Relaxed structures: PbSnSe2

One point defect at a time was put into PbSnSe2: Se vacancy (next to 4 Pb and 2 Sn); Pb vacancy. The perfect cell has 32 atoms. Its lattice was held, and the atoms relaxed.

PbSnSe2 (P-1), relaxed in r2SCAN (our DFT code):
{"group": "P-1", "cell": {"a": 4.313, "b": 7.472, "c": 7.479, "alpha": 80.36, "beta": 89.96, "gamma": 73.24}, "sites": [["Pb", "2i", 0.3734, 0.2527, 0.1254], ["Se", "1a", 0, 0, 0], ["Se", "1f", 0.5, 0, 0.5], ["Se", "2i", 0.252, 0.4955, 0.7399], ["Sn", "2i", 0.1233, 0.7525, 0.3758]]}

PbSnSe2 (P-1), relaxed in PBEsol (our DFT code):
{"group": "P-1", "cell": {"a": 4.258, "b": 7.375, "c": 7.38, "alpha": 99.57, "beta": 90.01, "gamma": 106.76}, "sites": [["Pb", "2i", 0.3723, 0.7448, 0.1244], ["Se", "1a", 0, 0, 0], ["Se", "1f", 0.5, 0, 0.5], ["Se", "2i", 0.2531, 0.5052, 0.7383], ["Sn", "2i", 0.1224, 0.245, 0.3746]]}

PbSnSe2 (P-1), relaxed in HSE06 (our DFT code):
{"group": "P-1", "cell": {"a": 4.31, "b": 7.466, "c": 7.472, "alpha": 99.58, "beta": 90.05, "gamma": 106.73}, "sites": [["Pb", "2i", 0.3738, 0.7478, 0.1257], ["Se", "1a", 0, 0, 0], ["Se", "1f", 0.5, 0, 0.5], ["Se", "2i", 0.2522, 0.5044, 0.7405], ["Sn", "2i", 0.1238, 0.2479, 0.376]]}

PbSnSe2 (P-1), relaxed in LDA (CP2K):
{"group": "P-1", "cell": {"a": 4.205, "b": 7.285, "c": 7.288, "alpha": 99.55, "beta": 90.0, "gamma": 106.74}, "sites": [["Pb", "2i", 0.3727, 0.7456, 0.1241], ["Se", "1a", 0, 0, 0], ["Se", "1f", 0.5, 0, 0.5], ["Se", "2i", 0.2525, 0.504, 0.7408], ["Sn", "2i", 0.1228, 0.2458, 0.3743]]}

A neutral Se vacancy (next to 4 Pb and 2 Sn) in PbSnSe2 (P-1), 32-atom cell, relaxed in r2SCAN (our DFT code):
{"group": "P-1", "cell": {"a": 9.645, "b": 9.649, "c": 11.413, "alpha": 75.3, "beta": 65.07, "gamma": 72.58}, "sites": [["Pb", "2i", 0.0916, 0.154, 0.7271], ["Pb", "2i", 0.1537, 0.5951, 0.533], ["Pb", "2i", 0.3289, 0.9124, 0.9672], ["Pb", "2i", 0.4042, 0.3437, 0.7823], ["Se", "1h", 0.5, 0.5, 0.5], ["Se", "2i", 0.0546, 0.4516, 0.8193], ["Se", "2i", 0.1192, 0.8761, 0.6333], ["Se", "2i", 0.1943, 0.3058, 0.4387], ["Se", "2i", 0.2499, 0.7492, 0.2469], ["Se", "2i", 0.3158, 0.1834, 0.0706], ["Se", "2i", 0.3756, 0.6248, 0.8753], ["Se", "2i", 0.4443, 0.0596, 0.6818], ["Sn", "2i", 0.028, 0.7224, 0.9009], ["Sn", "2i", 0.2203, 0.0323, 0.3403], ["Sn", "2i", 0.287, 0.4684, 0.1572], ["Sn", "2i", 0.4672, 0.7811, 0.5965]]}

A neutral Se vacancy (next to 4 Pb and 2 Sn) in PbSnSe2 (P-1), 32-atom cell, relaxed in PBEsol (our DFT code):
{"group": "P-1", "cell": {"a": 9.522, "b": 9.526, "c": 11.267, "alpha": 90.04, "beta": 115.0, "gamma": 107.46}, "sites": [["Pb", "2i", 0.1803, 0.1565, 0.2729], ["Pb", "2i", 0.1873, 0.6577, 0.7832], ["Pb", "2i", 0.2963, 0.0862, 0.9668], ["Pb", "2i", 0.314, 0.595, 0.4673], ["Se", "1g", 0, 0.5, 0.5], ["Se", "2i", 0.1261, 0.94, 0.6811], ["Se", "2i", 0.1262, 0.4512, 0.1778], ["Se", "2i", 0.2486, 0.8778, 0.3693], ["Se", "2i", 0.249, 0.3743, 0.877], ["Se", "2i", 0.3662, 0.3053, 0.5597], ["Se", "2i", 0.389, 0.8163, 0.0693], ["Se", "2i", 0.498, 0.251, 0.248], ["Sn", "2i", 0.0617, 0.2202, 0.5966], ["Sn", "2i", 0.0677, 0.7245, 0.0949], ["Sn", "2i", 0.4374, 0.0286, 0.6559], ["Sn", "2i", 0.4444, 0.533, 0.1576]]}

A neutral Se vacancy (next to 4 Pb and 2 Sn) in PbSnSe2 (P-1), 32-atom cell, relaxed in HSE06 (our DFT code):
{"group": "P-1", "cell": {"a": 9.636, "b": 9.644, "c": 11.412, "alpha": 90.02, "beta": 114.97, "gamma": 107.48}, "sites": [["Pb", "2i", 0.1793, 0.1519, 0.2712], ["Pb", "2i", 0.1861, 0.6562, 0.782], ["Pb", "2i", 0.2955, 0.0886, 0.9682], ["Pb", "2i", 0.3124, 0.5941, 0.4665], ["Se", "1g", 0, 0.5, 0.5], ["Se", "2i", 0.1252, 0.4483, 0.1824], ["Se", "2i", 0.1255, 0.9408, 0.6838], ["Se", "2i", 0.2493, 0.8755, 0.3677], ["Se", "2i", 0.25, 0.374, 0.872], ["Se", "2i", 0.3697, 0.3073, 0.5652], ["Se", "2i", 0.3808, 0.815, 0.0709], ["Se", "2i", 0.4957, 0.2511, 0.2472], ["Sn", "2i", 0.065, 0.2191, 0.5976], ["Sn", "2i", 0.0728, 0.7228, 0.0996], ["Sn", "2i", 0.44, 0.0331, 0.66], ["Sn", "2i", 0.446, 0.5325, 0.1587]]}

A neutral Se vacancy (next to 4 Pb and 2 Sn) in PbSnSe2 (P-1), 32-atom cell, relaxed in LDA (CP2K):
{"group": "P-1", "cell": {"a": 9.408, "b": 9.411, "c": 11.127, "alpha": 90.02, "beta": 115.0, "gamma": 107.49}, "sites": [["Pb", "2i", 0.1801, 0.1562, 0.2717], ["Pb", "2i", 0.1871, 0.6574, 0.7827], ["Pb", "2i", 0.2965, 0.0862, 0.9674], ["Pb", "2i", 0.3137, 0.5947, 0.4673], ["Se", "1g", 0, 0.5, 0.5], ["Se", "2i", 0.1255, 0.4499, 0.1791], ["Se", "2i", 0.1261, 0.9391, 0.6829], ["Se", "2i", 0.2488, 0.8781, 0.3696], ["Se", "2i", 0.2497, 0.3743, 0.8768], ["Se", "2i", 0.3665, 0.3062, 0.5582], ["Se", "2i", 0.3886, 0.8169, 0.0677], ["Se", "2i", 0.4984, 0.2511, 0.2485], ["Sn", "2i", 0.0619, 0.2201, 0.5964], ["Sn", "2i", 0.0674, 0.7253, 0.094], ["Sn", "2i", 0.4375, 0.0286, 0.6562], ["Sn", "2i", 0.4441, 0.5327, 0.1581]]}

A neutral Pb vacancy in PbSnSe2 (P-1), 32-atom cell, relaxed in r2SCAN (our DFT code):
31
Lattice="5.8511 2.1591 7.3625 -7.1545 6.4685 0.0051 -1.3045 -8.623 7.3619" pbc="T T T"
Pb -1.908 2.207 0.89
Se -3.976 4.354 1.912
Sn -5.942 2.188 2.842
Sn 1.368 -0.037 2.851
Se -0.62 -2.233 3.638
Se -0.701 2.158 3.745
Sn -2.518 4.3 4.641
Sn -2.558 0.078 4.654
Se 2.692 0.058 5.341
Se -4.466 2.041 5.319
Se -4.596 -2.098 5.427
Pb -6.501 0.036 6.42
Pb 0.737 2.095 6.473
Se -1.414 0.051 7.297
Se -1.31 4.299 7.314
Se -1.298 -4.296 7.52
Pb -3.246 2.122 8.232
Pb -3.197 -2.164 8.261
Pb 3.908 -0.015 8.378
Se -5.366 0.055 9.231
Se 1.859 2.092 9.301
Se 1.86 -2.146 9.457
Sn -0.019 -4.298 10.077
Sn 0.108 -0.015 10.135
Se -1.988 2.321 10.986
Se -2.039 -2.193 11.053
Sn 3.322 -2.14 11.902
Sn -3.927 -0.093 12
Se 1.325 -4.321 12.86
Pb -0.595 -2.163 13.815
Se 4.447 -6.48 14.613

A neutral Pb vacancy in PbSnSe2 (P-1), 32-atom cell, relaxed in PBEsol (our DFT code):
31
Lattice="5.778 2.1286 7.2681 -7.0622 6.3877 -0.0004 -1.2819 -8.515 7.2666" pbc="T T T"
Pb -1.895 2.182 0.869
Se -3.893 4.274 1.906
Sn 1.25 -0.048 2.78
Sn -5.872 2.148 2.758
Se -0.611 -2.176 3.614
Se -0.64 2.122 3.676
Sn -2.532 0.033 4.557
Sn -2.56 4.248 4.558
Se 2.666 0.012 5.315
Se -4.366 2.047 5.278
Se -4.475 -2.095 5.365
Pb -6.424 0.05 6.353
Pb 0.715 2.064 6.375
Se -1.264 -4.236 7.349
Se -1.328 0.038 7.267
Se -1.252 4.245 7.264
Pb -3.212 -2.118 8.131
Pb -3.238 2.107 8.132
Pb 3.811 -0.03 8.243
Se -5.222 0.015 9.145
Se 1.868 2.118 9.198
Se 1.84 -2.109 9.299
Sn -0.045 -4.227 9.934
Sn -0.009 0.007 9.939
Se -1.937 -2.15 10.896
Se -1.926 2.211 10.868
Sn 3.246 -2.092 11.774
Sn -3.882 -0.077 11.82
Se 1.346 -4.269 12.658
Pb -0.603 -2.135 13.62
Se -2.575 -0.009 14.511

A neutral Pb vacancy in PbSnSe2 (P-1), 32-atom cell, relaxed in HSE06 (our DFT code):
31
Lattice="5.8513 2.1549 7.3571 -7.1477 6.4622 -0.0024 -1.3033 -8.6231 7.3605" pbc="T T T"
Pb -1.9 2.204 0.886
Se -3.969 4.349 1.936
Sn 1.367 -0.038 2.837
Sn -5.945 2.178 2.83
Se -0.617 -2.236 3.612
Se -0.687 2.164 3.735
Sn -2.563 0.074 4.644
Sn -2.513 4.3 4.624
Se 2.72 0.063 5.324
Se -4.447 2.039 5.313
Se -4.581 -2.103 5.419
Pb -6.486 0.039 6.414
Pb 0.717 2.098 6.456
Se -1.421 0.051 7.316
Se -1.286 4.285 7.317
Se -1.311 -4.321 7.516
Pb -3.252 2.112 8.223
Pb -3.203 -2.16 8.257
Pb 3.904 -0.017 8.368
Se -5.338 0.027 9.23
Se 1.862 2.066 9.296
Se 1.854 -2.137 9.444
Sn -0.026 -4.303 10.07
Sn 0.089 -0.005 10.116
Se -1.97 2.287 10.973
Se -2.021 -2.202 11.061
Sn 3.297 -2.15 11.871
Sn -3.917 -0.087 11.995
Se 1.328 -4.333 12.851
Pb -0.582 -2.169 13.802
Se 4.466 -6.485 14.625

A neutral Pb vacancy in PbSnSe2 (P-1), 32-atom cell, relaxed in LDA (CP2K):
31
Lattice="5.7102 2.101 7.1799 -6.9783 6.31 -0.0028 -1.2636 -8.4107 7.1776" pbc="T T T"
Pb -1.855 2.172 0.845
Se -3.839 4.221 1.867
Sn -5.793 2.118 2.726
Sn 1.242 -0.049 2.753
Se -0.605 -2.149 3.569
Se -0.629 2.101 3.628
Sn -2.533 0.06 4.495
Sn -2.534 4.201 4.505
Se -4.426 -2.078 5.325
Se 2.616 0.001 5.281
Se -4.338 2.045 5.252
Pb -6.348 0.037 6.278
Pb 0.697 2.057 6.29
Se -1.252 -4.186 7.235
Se -1.299 0.029 7.187
Se -1.239 4.186 7.171
Pb -3.168 -2.098 8.028
Pb -3.168 2.05 8.04
Pb 3.79 -0.022 8.156
Se -5.141 0.007 9.019
Se 1.83 -2.073 9.132
Se 1.859 2.082 9.061
Sn -0.032 -4.173 9.795
Sn 0.004 0.009 9.814
Se -1.902 2.174 10.749
Se -1.911 -2.125 10.764
Sn 3.186 -2.074 11.595
Sn -3.845 -0.092 11.69
Se 1.32 -4.209 12.521
Pb -0.6 -2.111 13.455
Se -2.532 -0.003 14.342
